Relaxed structures: AuCu2

The amount of Ag in AuCu2 was varied, by putting it in place of one Au atom in cells of 48, 27 and 15 atoms. In each cell the atoms and the lattice relaxed.

AuCu2 (I4/mmm), relaxed in PBEsol+D3(BJ) (Quantum ESPRESSO):
{"group": "I4/mmm", "cell": {"a": 2.987, "c": 8.531}, "sites": [["Au", "2a", 0, 0, 0], ["Cu", "4e", 0, 0, 0.3215]]}

AuCu2 (I4/mmm), relaxed in r2SCAN+SOC (our DFT code):
{"group": "I4/mmm", "cell": {"a": 3.081, "c": 8.519}, "sites": [["Au", "2a", 0, 0, 0], ["Cu", "4e", 0, 0, 0.3224]]}

AuCu2 (I4/mmm), relaxed in HSE06 (our DFT code):
{"group": "I4/mmm", "cell": {"a": 3.106, "c": 8.641}, "sites": [["Au", "2a", 0, 0, 0], ["Cu", "4e", 0, 0, 0.3229]]}

Ag substituting for Au in AuCu2 (I4/mmm), 6.25% Ag, relaxed in r2SCAN (our DFT code) (doubtful: the k-mesh, or the interpolation on it, may be too coarse):
{"group": "I4/mmm", "cell": {"a": 8.712, "c": 17.097}, "sites": [["Ag", "2a", 0, 0, 0], ["Au", "2b", 0, 0, 0.5], ["Au", "4c", 0, 0.5, 0], ["Au", "8h", 0.2478, 0.2478, 0], ["Au", "16n", 0, 0.2497, 0.2504], ["Cu", "4e", 0, 0, 0.1612], ["Cu", "4e", 0, 0, 0.3398], ["Cu", "8g", 0, 0.5, 0.1613], ["Cu", "16m", 0.25, 0.25, 0.1608], ["Cu", "16n", 0, 0.2502, 0.4114], ["Cu", "16n", 0, 0.2504, 0.0898]]}

Ag substituting for Au in AuCu2 (I4/mmm), 6.25% Ag, relaxed in PBEsol (our DFT code) (doubtful: the k-mesh, or the interpolation on it, may be too coarse):
{"group": "I4/mmm", "cell": {"a": 8.653, "c": 17.01}, "sites": [["Ag", "2a", 0, 0, 0], ["Au", "2b", 0, 0, 0.5], ["Au", "4c", 0, 0.5, 0], ["Au", "8h", 0.2483, 0.2483, 0], ["Au", "16n", 0, 0.2498, 0.2503], ["Cu", "4e", 0, 0, 0.1613], ["Cu", "4e", 0, 0, 0.3395], ["Cu", "8g", 0, 0.5, 0.1614], ["Cu", "16m", 0.25, 0.25, 0.161], ["Cu", "16n", 0, 0.2502, 0.0894], ["Cu", "16n", 0, 0.2502, 0.4114]]}

Ag substituting for Au in AuCu2 (I4/mmm), 6.25% Ag, relaxed in HSE06 (our DFT code) (doubtful: the k-mesh, or the interpolation on it, may be too coarse):
{"group": "I4/mmm", "cell": {"a": 8.795, "c": 17.252}, "sites": [["Ag", "2a", 0, 0, 0], ["Au", "2b", 0, 0, 0.5], ["Au", "4c", 0, 0.5, 0], ["Au", "8h", 0.2484, 0.2484, 0], ["Au", "16n", 0, 0.2496, 0.2503], ["Cu", "4e", 0, 0, 0.1622], ["Cu", "4e", 0, 0, 0.3389], ["Cu", "8g", 0, 0.5, 0.1623], ["Cu", "16m", 0.2499, 0.2499, 0.1617], ["Cu", "16n", 0, 0.2502, 0.4121], ["Cu", "16n", 0, 0.2508, 0.0889]]}

Ag substituting for Au in AuCu2 (I4/mmm), 11.1% Ag, relaxed in r2SCAN (our DFT code):
{"group": "I4/mmm", "cell": {"a": 9.196, "c": 8.628}, "sites": [["Ag", "2a", 0, 0, 0], ["Au", "8h", 0.1687, 0.1687, 0.5], ["Au", "8i", 0, 0.3293, 0], ["Cu", "4e", 0, 0, 0.3262], ["Cu", "16m", 0.1655, 0.1655, 0.1818], ["Cu", "16n", 0, 0.3348, 0.3226]]}

Ag substituting for Au in AuCu2 (I4/mmm), 11.1% Ag, relaxed in PBEsol (our DFT code):
{"group": "I4/mmm", "cell": {"a": 9.127, "c": 8.596}, "sites": [["Ag", "2a", 0, 0, 0], ["Au", "8h", 0.1687, 0.1687, 0.5], ["Au", "8i", 0, 0.3298, 0], ["Cu", "4e", 0, 0, 0.3265], ["Cu", "16m", 0.1654, 0.1654, 0.1811], ["Cu", "16n", 0, 0.3347, 0.3229]]}

Ag substituting for Au in AuCu2 (I4/mmm), 11.1% Ag, relaxed in HSE06 (our DFT code):
{"group": "I4/mmm", "cell": {"a": 9.313, "c": 8.658}, "sites": [["Ag", "2a", 0, 0, 0], ["Au", "8h", 0.1689, 0.1689, 0.5], ["Au", "8i", 0, 0.3299, 0], ["Cu", "4e", 0, 0, 0.3286], ["Cu", "16m", 0.1656, 0.1656, 0.1801], ["Cu", "16n", 0, 0.3347, 0.3241]]}

Ag substituting for Au in AuCu2 (I4/mmm), 20% Ag, relaxed in r2SCAN (our DFT code):
{"group": "I4/m", "cell": {"a": 6.798, "c": 8.755}, "sites": [["Ag", "2a", 0, 0, 0], ["Au", "8h", 0.1026, 0.302, 0.5], ["Cu", "4e", 0, 0, 0.3224], ["Cu", "16i", 0.1011, 0.3004, 0.1799]]}

Ag substituting for Au in AuCu2 (I4/mmm), 20% Ag, relaxed in PBEsol (our DFT code):
{"group": "I4/m", "cell": {"a": 6.748, "c": 8.715}, "sites": [["Ag", "2a", 0, 0, 0], ["Au", "8h", 0.1018, 0.3017, 0.5], ["Cu", "4e", 0, 0, 0.3227], ["Cu", "16i", 0.1008, 0.3, 0.1793]]}

Ag substituting for Au in AuCu2 (I4/mmm), 20% Ag, relaxed in PBEsol+D3(BJ) (Quantum ESPRESSO):
{"group": "I4/m", "cell": {"a": 6.604, "c": 8.701}, "sites": [["Ag", "2a", 0, 0, 0], ["Au", "8h", 0.1014, 0.3015, 0.5], ["Cu", "4e", 0, 0, 0.3221], ["Cu", "16i", 0.1005, 0.2997, 0.1795]]}

Ag substituting for Au in AuCu2 (I4/mmm), 20% Ag, relaxed in r2SCAN+SOC (our DFT code):
{"group": "I4/m", "cell": {"a": 6.793, "c": 8.733}, "sites": [["Ag", "2a", 0, 0, 0], ["Au", "8h", 0.1023, 0.3021, 0.5], ["Cu", "4e", 0, 0, 0.3231], ["Cu", "16i", 0.1013, 0.3005, 0.1795]]}

Ag substituting for Au in AuCu2 (I4/mmm), 20% Ag, relaxed in HSE06 (our DFT code):
{"group": "I4/m", "cell": {"a": 6.88, "c": 8.805}, "sites": [["Ag", "2a", 0, 0, 0], ["Au", "8h", 0.1015, 0.302, 0.5], ["Cu", "4e", 0, 0, 0.3246], ["Cu", "16i", 0.1015, 0.3006, 0.1782]]}
